Relaxed structures: Zr3N4

Films of Zr3N4 with (11-20) faces were cut to different thicknesses. Each has the bulk's composition, and bare surfaces. The in-plane lattice was held at the bulk's, and all atoms relaxed.

Zr3N4 (R-3m), relaxed in HSE06:
{"group": "R-3m", "cell": {"a": 3.419, "c": 25.24}, "sites": [["N", "6c", 0, 0, 0.1321], ["N", "6c", 0, 0, 0.3781], ["Zr", "3a", 0, 0, 0], ["Zr", "6c", 0, 0, 0.2218]]}

The (11-20) surface of Zr3N4 (R-3m), 3.4 Å film, relaxed in HSE06:
14
Lattice="8.6428 0.0171 0 -1.3636 5.762 0 0 0 14.7083" pbc="T T F"
N 4.62 2.04 6.33
N 2.659 3.739 6.33
Zr 2.609 1.548 6.716
Zr 4.671 4.231 6.716
N 7.19 0.714 6.8
Zr -0.682 2.881 6.766
N 0.089 5.066 6.8
Zr 0 0 7.942
N 0.771 2.185 7.908
N 6.508 3.595 7.908
Zr 5.352 1.35 7.992
Zr 1.927 4.429 7.992
N 3.341 0.858 8.378
N 3.939 4.921 8.378

The (11-20) surface of Zr3N4 (R-3m), 3.4 Å film, relaxed in PBEsol:
14
Lattice="8.5654 -0.0001 0 -1.3628 5.7586 0 0 0 14.7083" pbc="T T F"
N 4.579 2.036 6.324
N 2.624 3.722 6.324
Zr 2.57 1.531 6.708
Zr 4.633 4.228 6.708
N 7.121 0.694 6.787
Zr -0.681 2.879 6.753
N 0.082 5.065 6.787
N 0.763 2.185 7.922
N 6.439 3.573 7.922
Zr 0 0 7.955
Zr 5.314 1.349 8
Zr 1.889 4.41 8
N 3.305 0.843 8.384
N 3.898 4.916 8.384

The (11-20) surface of Zr3N4 (R-3m), 3.4 Å film, relaxed in r2SCAN:
14
Lattice="8.6856 0.0191 0 -1.369 5.7851 0 0 0 14.7083" pbc="T T F"
N 4.641 2.048 6.324
N 2.675 3.756 6.324
Zr 2.618 1.552 6.712
Zr 4.698 4.252 6.712
N 7.224 0.715 6.798
Zr -0.685 2.893 6.76
N 0.093 5.09 6.798
Zr 0 0 7.949
N 0.777 2.197 7.91
N 6.54 3.607 7.91
Zr 5.383 1.36 7.996
Zr 1.934 4.444 7.996
N 3.36 0.864 8.384
N 3.957 4.94 8.384

The (11-20) surface of Zr3N4 (R-3m), 5.1 Å film, relaxed in HSE06:
21
Lattice="8.6428 0.0171 0 -1.3636 5.762 0 0 0 16.4165" pbc="T T F"
N 4.77 2.217 6.275
N 2.51 3.562 6.275
Zr 2.854 1.59 6.41
Zr 4.426 4.189 6.41
N 7.23 0.842 6.744
Zr -0.682 2.881 6.711
N 0.049 4.937 6.744
Zr 0 0 8.208
N 3.367 0.923 8.208
Zr 5.634 1.313 8.208
N 0.609 2.319 8.208
N 6.67 3.46 8.208
Zr 1.645 4.467 8.208
N 3.912 4.856 8.208
N 7.23 0.842 9.672
Zr -0.682 2.881 9.706
N 0.049 4.937 9.672
Zr 2.854 1.59 10.006
Zr 4.426 4.189 10.006
N 4.77 2.217 10.141
N 2.51 3.562 10.141

The (11-20) surface of Zr3N4 (R-3m), 5.1 Å film, relaxed in PBEsol:
21
Lattice="8.5654 -0.0001 0 -1.3628 5.7586 0 0 0 16.4165" pbc="T T F"
N 4.727 2.196 6.286
N 2.476 3.562 6.286
Zr 2.795 1.575 6.415
Zr 4.408 4.184 6.415
N 7.161 0.819 6.738
Zr -0.681 2.879 6.703
N 0.041 4.94 6.738
Zr 0 0 8.208
N 3.33 0.91 8.208
Zr 5.564 1.305 8.208
N 0.614 2.309 8.208
N 6.589 3.449 8.208
Zr 1.639 4.453 8.208
N 3.872 4.849 8.208
N 7.161 0.819 9.678
Zr -0.681 2.879 9.714
N 0.041 4.94 9.678
Zr 2.795 1.575 10.001
Zr 4.408 4.184 10.001
N 4.727 2.196 10.131
N 2.476 3.562 10.131

The (11-20) surface of Zr3N4 (R-3m), 5.1 Å film, relaxed in r2SCAN:
21
Lattice="8.6856 0.0191 0 -1.369 5.7851 0 0 0 16.4165" pbc="T T F"
N 4.794 2.225 6.272
N 2.523 3.579 6.272
Zr 2.865 1.594 6.401
Zr 4.452 4.21 6.401
N 7.264 0.843 6.742
Zr -0.685 2.893 6.702
N 0.053 4.961 6.742
Zr 0 0 8.208
N 3.381 0.928 8.208
Zr 5.662 1.317 8.208
N 0.613 2.328 8.208
N 6.704 3.476 8.208
Zr 1.655 4.487 8.208
N 3.936 4.876 8.208
N 7.264 0.843 9.675
Zr -0.685 2.893 9.715
N 0.053 4.961 9.675
Zr 2.865 1.594 10.016
Zr 4.452 4.21 10.016
N 4.794 2.225 10.145
N 2.523 3.579 10.145

The (11-20) surface of Zr3N4 (R-3m), 6.8 Å film, relaxed in HSE06:
28
Lattice="8.6428 0.0171 0 -1.3636 5.762 0 0 0 18.1248" pbc="T T F"
N 4.698 2.116 6.287
N 2.581 3.663 6.287
Zr 2.737 1.619 6.47
Zr 4.542 4.16 6.47
N 7.26 0.849 6.768
N 0.019 4.93 6.768
Zr -0.682 2.881 6.869
Zr 0 0 8.024
Zr 5.473 1.298 8.102
Zr 1.806 4.481 8.102
N 3.27 0.837 8.183
N 0.725 2.251 8.183
N 6.555 3.528 8.183
N 4.01 4.942 8.183
N 7.236 0.647 9.942
N 4.691 2.061 9.941
N 2.588 3.718 9.941
N 0.043 5.132 9.942
Zr 2.488 1.6 10.023
Zr 4.791 4.179 10.023
Zr -0.682 2.881 10.101
Zr 0 0 11.256
N 0.701 2.049 11.357
N 6.579 3.73 11.357
Zr 5.224 1.279 11.655
Zr 2.055 4.5 11.655
N 3.263 0.782 11.838
N 4.016 4.997 11.838

The (11-20) surface of Zr3N4 (R-3m), 6.8 Å film, relaxed in PBEsol:
28
Lattice="8.5654 -0.0001 0 -1.3628 5.7586 0 0 0 18.1248" pbc="T T F"
N 4.66 2.105 6.288
N 2.543 3.653 6.288
Zr 2.69 1.605 6.469
Zr 4.513 4.154 6.469
N 7.191 0.829 6.761
N 0.012 4.929 6.761
Zr -0.681 2.879 6.86
Zr 0 0 8.037
Zr 5.425 1.289 8.105
Zr 1.778 4.469 8.105
N 3.239 0.829 8.188
N 0.722 2.246 8.191
N 6.481 3.512 8.191
N 3.964 4.93 8.188
N 7.162 0.633 9.934
N 4.645 2.05 9.937
N 2.558 3.708 9.937
N 0.04 5.126 9.934
Zr 2.459 1.59 10.02
Zr 4.743 4.168 10.02
Zr -0.681 2.879 10.088
Zr 0 0 11.265
N 0.693 2.05 11.364
N 6.51 3.708 11.364
Zr 5.194 1.275 11.655
Zr 2.009 4.484 11.655
N 3.224 0.774 11.837
N 3.979 4.985 11.837

The (11-20) surface of Zr3N4 (R-3m), 6.8 Å film, relaxed in r2SCAN:
28
Lattice="8.6856 0.0191 0 -1.369 5.7851 0 0 0 18.1248" pbc="T T F"
N 4.719 2.123 6.279
N 2.597 3.682 6.279
Zr 2.744 1.623 6.46
Zr 4.573 4.181 6.46
N 7.293 0.849 6.761
N 0.024 4.955 6.761
Zr -0.685 2.893 6.855
Zr 0 0 8.019
Zr 5.5 1.305 8.094
Zr 1.816 4.499 8.094
N 3.283 0.84 8.183
N 0.729 2.259 8.174
N 6.587 3.545 8.174
N 4.033 4.964 8.183
N 4.718 2.071 9.942
N 2.599 3.733 9.942
N 7.272 0.652 9.951
Zr 2.501 1.607 10.031
Zr 4.816 4.197 10.031
N 0.045 5.152 9.951
Zr -0.685 2.893 10.106
Zr 0 0 11.27
N 0.708 2.062 11.364
N 6.609 3.742 11.364
Zr 5.257 1.288 11.665
Zr 2.059 4.516 11.665
N 3.282 0.789 11.846
N 4.035 5.015 11.846

The (11-20) surface of Zr3N4 (R-3m), 8.5 Å film, relaxed in HSE06:
35
Lattice="8.6428 0.0171 0 -1.3636 5.762 0 0 0 19.8331" pbc="T T F"
N 4.757 2.181 6.253
N 2.522 3.598 6.253
Zr 2.817 1.592 6.377
Zr 4.462 4.187 6.377
N 7.286 0.859 6.786
Zr -0.682 2.881 6.849
N -0.006 4.92 6.786
Zr 0 0 8.136
N 3.303 0.858 8.117
Zr 5.52 1.296 8.14
Zr 1.759 4.483 8.14
N 3.976 4.921 8.117
N 0.661 2.26 8.268
N 6.619 3.519 8.268
N 7.201 0.694 9.917
Zr 2.566 1.631 9.917
N 4.718 2.105 9.917
Zr -0.682 2.881 9.917
N 2.561 3.674 9.917
Zr 4.714 4.148 9.917
N 0.078 5.085 9.917
N 0.661 2.26 11.566
N 6.619 3.519 11.566
Zr 0 0 11.697
N 3.303 0.858 11.716
Zr 5.52 1.296 11.693
Zr 1.759 4.483 11.693
N 3.976 4.921 11.716
N 7.286 0.859 13.047
Zr -0.682 2.881 12.985
N -0.006 4.92 13.047
Zr 2.817 1.592 13.456
Zr 4.462 4.187 13.456
N 4.757 2.181 13.581
N 2.522 3.598 13.581

The (11-20) surface of Zr3N4 (R-3m), 8.5 Å film, relaxed in PBEsol:
35
Lattice="8.5654 -0.0001 0 -1.3628 5.7586 0 0 0 19.8331" pbc="T T F"
N 4.716 2.165 6.261
N 2.487 3.594 6.261
Zr 2.764 1.578 6.384
Zr 4.439 4.18 6.384
N 7.215 0.836 6.777
Zr -0.681 2.879 6.839
N -0.012 4.922 6.777
Zr 0 0 8.143
N 3.269 0.847 8.126
Zr 5.465 1.287 8.141
Zr 1.737 4.472 8.141
N 3.934 4.911 8.126
N 0.663 2.252 8.268
N 6.54 3.506 8.268
N 7.137 0.681 9.917
Zr 2.516 1.619 9.917
N 4.668 2.092 9.917
Zr -0.681 2.879 9.917
N 2.534 3.667 9.917
Zr 4.686 4.14 9.917
N 0.066 5.078 9.917
N 0.663 2.252 11.565
N 6.54 3.506 11.565
Zr 0 0 11.69
N 3.269 0.847 11.707
Zr 5.465 1.287 11.692
Zr 1.737 4.472 11.692
N 3.934 4.911 11.707
Zr -0.681 2.879 12.994
N 7.215 0.836 13.056
N -0.012 4.922 13.056
Zr 2.764 1.578 13.449
Zr 4.439 4.18 13.449
N 4.716 2.165 13.572
N 2.487 3.594 13.572

The (11-20) surface of Zr3N4 (R-3m), 8.5 Å film, relaxed in r2SCAN:
35
Lattice="8.6856 0.0191 0 -1.369 5.7851 0 0 0 19.8331" pbc="T T F"
N 4.78 2.189 6.242
N 2.536 3.616 6.242
Zr 2.827 1.597 6.361
Zr 4.489 4.207 6.361
N 7.319 0.861 6.776
Zr -0.685 2.893 6.833
N -0.002 4.944 6.776
Zr 0 0 8.128
N 3.318 0.862 8.112
Zr 5.549 1.302 8.131
Zr 1.767 4.502 8.131
N 3.999 4.942 8.112
N 0.665 2.269 8.259
N 6.651 3.535 8.259
N 7.237 0.7 9.917
Zr 2.575 1.637 9.917
N 4.742 2.115 9.917
Zr -0.685 2.893 9.917
N 2.574 3.689 9.917
Zr 4.741 4.167 9.917
N 0.08 5.104 9.917
N 0.665 2.269 11.574
N 6.651 3.535 11.574
Zr 0 0 11.705
N 3.318 0.862 11.722
Zr 5.549 1.302 11.702
Zr 1.767 4.502 11.702
N 3.999 4.942 11.722
Zr -0.685 2.893 13
N 7.319 0.861 13.057
N -0.002 4.944 13.057
Zr 2.827 1.597 13.472
Zr 4.489 4.207 13.472
N 4.78 2.189 13.592
N 2.536 3.616 13.592
